Relaxed structures: Zr2Sn6AsTe15

A second As atom was put on Te sites at different distances from the first, in As-doped ZrSn3Te8. All runs used one cell of 24 atoms, in which the atoms and the lattice relaxed.

Zr2Sn6AsTe15 (R3m), relaxed in PBEsol:
{"group": "R3m", "cell": {"a": 7.917, "c": 40.69}, "sites": [["As", "3a", 0, 0, 0.6257], ["Sn", "9b", 0.1668, 0.3337, 0.8336], ["Sn", "9b", 0.1728, 0.3455, 0.3318], ["Te", "3a", 0, 0, 0.1212], ["Te", "3a", 0, 0, 0.3753], ["Te", "3a", 0, 0, 0.8792], ["Te", "9b", 0.0162, 0.5081, 0.122], ["Te", "9b", 0.0228, 0.5114, 0.6213], ["Te", "9b", 0.1753, 0.3506, 0.2118], ["Te", "9b", 0.1779, 0.3558, 0.7123], ["Zr", "3a", 0, 0, 0.2516], ["Zr", "3a", 0, 0, 0.7486]]}

ZrSn3AsTe7 (Cm), close pair, relaxed in PBEsol:
{"group": "Cm", "cell": {"a": 14.898, "b": 8.829, "c": 12.325, "beta": 104.35}, "sites": [["As", "2a", 0.2035, 0.5, 0.8013], ["As", "2a", 0.3782, 0, 0.61], ["Sn", "2a", 0.0424, 0.5, 0.9903], ["Sn", "2a", 0.4771, 0.5, 0.5281], ["Sn", "4b", 0.2271, 0.2734, 0.5189], ["Sn", "4b", 0.2802, 0.2467, 0.0006], ["Te", "2a", 0.1132, 0.5, 0.3873], ["Te", "2a", 0.1154, 0, 0.3961], ["Te", "2a", 0.1273, 0, 0.8499], ["Te", "2a", 0.345, 0.5, 0.6963], ["Te", "2a", 0.3927, 0.5, 0.1267], ["Te", "2a", 0.3977, 0, 0.1218], ["Te", "4b", 0.0921, 0.2735, 0.7075], ["Te", "4b", 0.145, 0.2567, 0.1356], ["Te", "4b", 0.3634, 0.1652, 0.7865], ["Te", "4b", 0.3679, 0.2608, 0.3952], ["Zr", "2a", 0.2006, 0, 0.6536], ["Zr", "2a", 0.2556, 0.5, 0.25]]}

ZrSn3AsTe7 (R-3m), middle pair, relaxed in PBEsol:
{"group": "R-3m", "cell": {"a": 7.885, "c": 40.281}, "sites": [["As", "6c", 0, 0, 0.125], ["Sn", "18h", 0.0118, 0.5059, 0.7521], ["Te", "6c", 0, 0, 0.3749], ["Te", "18h", 0.023, 0.5115, 0.3712], ["Te", "18h", 0.0251, 0.5126, 0.8706], ["Zr", "3a", 0, 0, 0], ["Zr", "3b", 0, 0, 0.5]]}

ZrSn3AsTe7 (Cm), far pair, relaxed in PBEsol:
{"group": "Cm", "cell": {"a": 13.77, "b": 7.942, "c": 13.727, "beta": 107.52}, "sites": [["As", "2a", 0.3834, 0, 0.1284], ["As", "2a", 0.3901, 0, 0.6417], ["Sn", "2a", 0.489, 0, 0.9875], ["Sn", "2a", 0.4904, 0.5, 0.4796], ["Sn", "4b", 0.2555, 0.2391, 0.0134], ["Sn", "4b", 0.2602, 0.237, 0.5215], ["Te", "2a", 0.1189, 0, 0.87], ["Te", "2a", 0.1331, 0.5, 0.3842], ["Te", "2a", 0.134, 0.5, 0.8687], ["Te", "2a", 0.1355, 0, 0.3646], ["Te", "2a", 0.3923, 0.5, 0.6468], ["Te", "2a", 0.3981, 0.5, 0.1377], ["Te", "4b", 0.1052, 0.2606, 0.6332], ["Te", "4b", 0.1128, 0.2459, 0.1352], ["Te", "4b", 0.3665, 0.266, 0.8495], ["Te", "4b", 0.3699, 0.2241, 0.3548], ["Zr", "2a", 0.2437, 0, 0.7326], ["Zr", "2a", 0.251, 0.5, 0.2429]]}

ZrSn3Te8 (R3m), relaxed in PBEsol:
{"group": "R3m", "cell": {"a": 8.0, "c": 40.259}, "sites": [["Sn", "9b", 0.1667, 0.3333, 0.8333], ["Sn", "9b", 0.1667, 0.3333, 0.3333], ["Te", "3a", 0, 0, 0.1203], ["Te", "3a", 0, 0, 0.3797], ["Te", "3a", 0, 0, 0.6203], ["Te", "3a", 0, 0, 0.8797], ["Te", "9b", 0.0168, 0.5084, 0.6215], ["Te", "9b", 0.0169, 0.5084, 0.1215], ["Te", "9b", 0.1751, 0.3501, 0.7118], ["Te", "9b", 0.1751, 0.3502, 0.2118], ["Zr", "3a", 0, 0, 0.25], ["Zr", "3a", 0, 0, 0.75]]}
